Orthorhombic Na2CoGaF7 from first principles

The starting structure is that of Na2MgAlF7 (Imma), with Mg replaced by Co, and Al replaced by Ga.

VASP relaxed the atoms and the lattice in PBE+U, with PBE PAW potentials (F, Na_pv, Co, Ga_d), a 520 eV cutoff, Gaussian smearing of 0.05 eV, U = 3.32 eV on Co d and 4×4×4 k-points along the computed cell's own vectors. r2SCAN was run once at that geometry, with no U, from the same starting spins. The spins are collinear and spin–orbit coupling is left out, so no moment has an orbital part. An atom's moment is the part within a sphere round it, so the atoms' moments needn't add up to the cell's. In a test, such moments on V to Ni lay typically 0.2 to 0.4 μB from measured ordered moments. In a test, a search of spin orders like the one below ended with antiparallel spins for three in four known antiferromagnets, and with parallel ones for seven in eight ferromagnets.

Computing times, on virtual CPUs of a shared Intel Xeon server
Method | k-points | Work | Runs | Total CPU time
PBE+U (VASP) | 4×4×4 | 1 cell of 22 atoms, relaxed | 3 | 3.8 h
r2SCAN (VASP) | 4×4×4 | 1 cell of 22 atoms, fixed geometry | 1 | 2.7 h
A total includes any relaxation, mostly from another method's geometry, and further runs for band edges, spin states, other properties or references, whose cells and meshes can differ.

The PBE+U formation energy is against the pure elements, each relaxed by the same method but with no U on Co. It includes the fitted corrections of Wang et al. (2021) that the Materials Project uses: −0.462 eV for each F and −1.638 eV for each Co. In a test on known compounds, such values lay typically 0.05 eV per atom from measured enthalpies, and over 0.18 in one case of ten. It doesn't show whether the crystal is stable against other compounds.

The crystal is orthorhombic (Imma). Its 22-atom cell in POSCAR format:
Na2CoGaF7
1.0
-3.6461 5.1985 3.8061
3.6461 -5.1985 3.8061
3.6461 5.1985 -3.8061
F Na Co Ga
14 4 2 2
Direct
0.393 0.143 0.25
0.607 0.857 0.75
0.1427 0.7284 0.4143
0.8573 0.2716 0.5857
0.8141 0.7284 0.0857
0.1859 0.2716 0.9143
0.8249 0.6364 0.5792
0.1751 0.7543 0.8115
0.5572 0.6364 0.3115
0.4428 0.7543 0.0792
0.4428 0.3636 0.6885
0.5572 0.2457 0.9208
0.1751 0.3636 0.4208
0.8249 0.2457 0.1885
0 0 0.5
0 0.5 0
0.5 0 0.5
0 0 0
0.5 0.5 0.5
0.5 0 0
0 0.5 0.5
0.5 0.5 0

Spin moments in μB, in the same order of atoms:
PBE+U: 0.06 0.06 0.00 0.00 0.00 0.00 0.02 0.02 0.02 0.02 0.02 0.02 0.02 0.02 0.00 0.00 0.00 0.00 2.80 2.80 0.01 0.01
r2SCAN: 0.08 0.08 0.00 0.00 0.00 0.00 0.03 0.03 0.03 0.03 0.03 0.03 0.03 0.03 0.00 0.00 0.00 0.00 2.77 2.77 0.01 0.01

Net spin moment of the 22-atom cell: PBE+U gives 6.00 μB, r2SCAN gives 6.00 μB
Formation energy: PBE+U gives −2.844 eV/atom
Volume: PBE+U gives 13.12 Å³ per atom

In PBE+U the state given has parallel spins, and a gap at the computed k-points. Its spins started with sizes of 4 μB on Co. The crystal was first relaxed from a start with parallel spins, and one other pattern of signs was then tried at that geometry. The first state is the one given. The other had antiparallel spins that cancel, and lay 28 meV per atom of Co above it. An order that wasn't tried may lie lower. The relaxation kept the symmetry of the atoms and their starting spins. Any distortions of under 0.02 Å were then averaged out.